Relaxed structures: LiNbO3

A uniaxial stress strained LiNbO3 along [010]. Positive strain is tensile. Indices refer to the conventional cell of the ordered crystal (C2/m). The atoms and the rest of the lattice relaxed, so that the only stress is the imposed one.

LiNbO3 (C2/m), -1.6% uniaxial strain along [010], relaxed in PBEsol (Quantum ESPRESSO):
{"group": "C2/m", "cell": {"a": 5.056, "b": 9.47, "c": 5.05, "beta": 102.84}, "sites": [["Li", "4h", 0, 0.3395, 0.5], ["Nb", "4g", 0, 0.1579, 0], ["O", "4i", 0.2012, 0, 0.207], ["O", "8j", 0.2434, 0.2053, 0.7629]]}

LiNbO3 (C2/m), -0.8% uniaxial strain along [010], relaxed in PBEsol (Quantum ESPRESSO):
{"group": "C2/m", "cell": {"a": 5.042, "b": 9.547, "c": 5.049, "beta": 102.27}, "sites": [["Li", "4h", 0, 0.3379, 0.5], ["Nb", "4g", 0, 0.1571, 0], ["O", "4i", 0.1998, 0, 0.2051], ["O", "8j", 0.2438, 0.2066, 0.7631]]}

LiNbO3 (C2/m), +0.8% uniaxial strain along [010], relaxed in PBEsol (Quantum ESPRESSO):
{"group": "C2/m", "cell": {"a": 5.012, "b": 9.701, "c": 5.046, "beta": 101.36}, "sites": [["Li", "4h", 0, 0.3353, 0.5], ["Nb", "4g", 0, 0.1554, 0], ["O", "4i", 0.198, 0, 0.2019], ["O", "8j", 0.2444, 0.2085, 0.7637]]}

LiNbO3 (C2/m), +1.6% uniaxial strain along [010], relaxed in PBEsol (Quantum ESPRESSO):
{"group": "C2/m", "cell": {"a": 4.999, "b": 9.778, "c": 5.046, "beta": 100.88}, "sites": [["Li", "4h", 0, 0.3338, 0.5], ["Nb", "4g", 0, 0.1546, 0], ["O", "4i", 0.1969, 0, 0.2003], ["O", "8j", 0.2446, 0.2094, 0.764]]}

LiNbO3 (C2/m), +1.6% uniaxial strain along [010], other dimensions held, relaxed in PBEsol (Quantum ESPRESSO):
{"group": "C2/m", "cell": {"a": 5.027, "b": 9.778, "c": 5.047, "beta": 101.84}, "sites": [["Li", "4h", 0, 0.3354, 0.5], ["Nb", "4g", 0, 0.1552, 0], ["O", "4i", 0.1982, 0, 0.2017], ["O", "8j", 0.2414, 0.2095, 0.7638]]}
